CsSnBrICl (P4/mmm)

This crystal was built from CsSnBrI2 (P4/mmm; itself made from CsSnI3 by substitution) by making a 1 + 1 superlattice of I and Cl (001) planes.

Method
Structure relaxed by PBEsol in the program GPAW. Also run on that structure: PW91+SOC (VASP). Relaxed separately: the machine-learned potential PET-OMAD-S.

Computing times, on virtual CPUs of a shared server
Method | k-points | One run
PBEsol (GPAW) | 4×4×2 | 1.9 min on 2 CPUs
PW91+SOC (VASP) | 4×4×2 | not given
LAK (VASP) | 4×4×2 | not given
PET-OMAD-S | n/a | under 1 s on 1 CPU
One run is the wall time to compute the 10-atom cell from scratch, at fixed geometry with those k-points, plus any analysis of its bands, orbitals and charges, which differs between methods.

A machine-learned potential finds that this structure, once disturbed, distorts and gains at least 41 meV per atom. The formation energy's elemental references include the Br2 molecule and the I2 molecule.

Structure
Tetragonal, P4/mmm (No. 123), with a = 5.884 Å, c = 11.514 Å
Br 2g (0, 0, 0.2472)
Sn 1a (0, 0, 0), 1b (0, 0, 1/2)
Cl 2f (0, 1/2, 0)
I 2e (0, 1/2, 1/2)
Cs 2h (1/2, 1/2, 0.2241)

Stability
At 0 K, PBEsol finds it unstable, with imaginary vibration at the zone centre (down to 119i cm⁻¹).

Properties
Property | PBEsol | PW91+SOC | PET-OMAD-S
Band gap (eV) | 0.00 | 0.21 | n/a
Formation energy (eV/atom) | −1.282 | n/a | −1.263
Volume per atom (Å³) | 39.87 | n/a | 39.37

It has no band gap in PBEsol.